Relaxed structures: TaIr3

In TaIr3, one Ir atom in 24 was replaced by Mn, Cu or Au. All runs used one cell of 32 atoms, in which the atoms and the lattice relaxed.

TaIr3 (Pm-3m), relaxed in PBEsol:
{"group": "Pm-3m", "cell": {"a": 3.883}, "sites": [["Ir", "3c", 0, 0.5, 0.5], ["Ta", "1a", 0, 0, 0]]}

Mn substituting for Ir in TaIr3 (Pm-3m), 1 in 24, spin-polarized, relaxed in PBEsol:
{"group": "P4/mmm", "cell": {"a": 7.762, "c": 7.738}, "sites": [["Ir", "1b", 0, 0, 0.5], ["Ir", "1c", 0.5, 0.5, 0], ["Ir", "1d", 0.5, 0.5, 0.5], ["Ir", "2e", 0, 0.5, 0.5], ["Ir", "2f", 0, 0.5, 0], ["Ir", "8s", 0, 0.2487, 0.2471], ["Ir", "8t", 0.25, 0.5, 0.2505], ["Mn", "1a", 0, 0, 0], ["Ta", "4j", 0.2486, 0.2486, 0], ["Ta", "4k", 0.2501, 0.2501, 0.5]]}

Mn substituting for Ir in TaIr3 (Pm-3m), 1 in 24, spin-polarized, relaxed in r2SCAN (doubtful):
{"group": "P4/mmm", "cell": {"a": 7.82, "c": 7.749}, "sites": [["Ir", "1b", 0, 0, 0.5], ["Ir", "1c", 0.5, 0.5, 0], ["Ir", "1d", 0.5, 0.5, 0.5], ["Ir", "2e", 0, 0.5, 0.5], ["Ir", "2f", 0, 0.5, 0], ["Ir", "8s", 0, 0.2494, 0.247], ["Ir", "8t", 0.25, 0.5, 0.2507], ["Mn", "1a", 0, 0, 0], ["Ta", "4j", 0.2538, 0.2538, 0], ["Ta", "4k", 0.2493, 0.2493, 0.5]]}

Cu substituting for Ir in TaIr3 (Pm-3m), 1 in 24, relaxed in PBEsol:
{"group": "P4/mmm", "cell": {"a": 7.774, "c": 7.724}, "sites": [["Cu", "1a", 0, 0, 0], ["Ir", "1b", 0, 0, 0.5], ["Ir", "1c", 0.5, 0.5, 0], ["Ir", "1d", 0.5, 0.5, 0.5], ["Ir", "2e", 0, 0.5, 0.5], ["Ir", "2f", 0, 0.5, 0], ["Ir", "8s", 0, 0.2495, 0.2493], ["Ir", "8t", 0.2505, 0.5, 0.2501], ["Ta", "4j", 0.2507, 0.2507, 0], ["Ta", "4k", 0.2501, 0.2501, 0.5]]}

Cu substituting for Ir in TaIr3 (Pm-3m), 1 in 24, relaxed in r2SCAN:
{"group": "P4/mmm", "cell": {"a": 7.807, "c": 7.748}, "sites": [["Cu", "1a", 0, 0, 0], ["Ir", "1b", 0, 0, 0.5], ["Ir", "1c", 0.5, 0.5, 0], ["Ir", "1d", 0.5, 0.5, 0.5], ["Ir", "2e", 0, 0.5, 0.5], ["Ir", "2f", 0, 0.5, 0], ["Ir", "8s", 0, 0.2495, 0.2492], ["Ir", "8t", 0.2506, 0.5, 0.2502], ["Ta", "4j", 0.2508, 0.2508, 0], ["Ta", "4k", 0.2501, 0.2501, 0.5]]}

Au substituting for Ir in TaIr3 (Pm-3m), 1 in 24, relaxed in PBEsol:
{"group": "P4/mmm", "cell": {"a": 7.795, "c": 7.75}, "sites": [["Au", "1a", 0, 0, 0], ["Ir", "1b", 0, 0, 0.5], ["Ir", "1c", 0.5, 0.5, 0], ["Ir", "1d", 0.5, 0.5, 0.5], ["Ir", "2e", 0, 0.5, 0.5], ["Ir", "2f", 0, 0.5, 0], ["Ir", "8s", 0, 0.2517, 0.2523], ["Ir", "8t", 0.2505, 0.5, 0.2499], ["Ta", "4j", 0.2546, 0.2546, 0], ["Ta", "4k", 0.2498, 0.2498, 0.5]]}

Au substituting for Ir in TaIr3 (Pm-3m), 1 in 24, relaxed in r2SCAN:
{"group": "P4/mmm", "cell": {"a": 7.827, "c": 7.778}, "sites": [["Au", "1a", 0, 0, 0], ["Ir", "1b", 0, 0, 0.5], ["Ir", "1c", 0.5, 0.5, 0], ["Ir", "1d", 0.5, 0.5, 0.5], ["Ir", "2e", 0, 0.5, 0.5], ["Ir", "2f", 0, 0.5, 0], ["Ir", "8s", 0, 0.2517, 0.2524], ["Ir", "8t", 0.2505, 0.5, 0.2499], ["Ta", "4j", 0.2549, 0.2549, 0], ["Ta", "4k", 0.2498, 0.2498, 0.5]]}
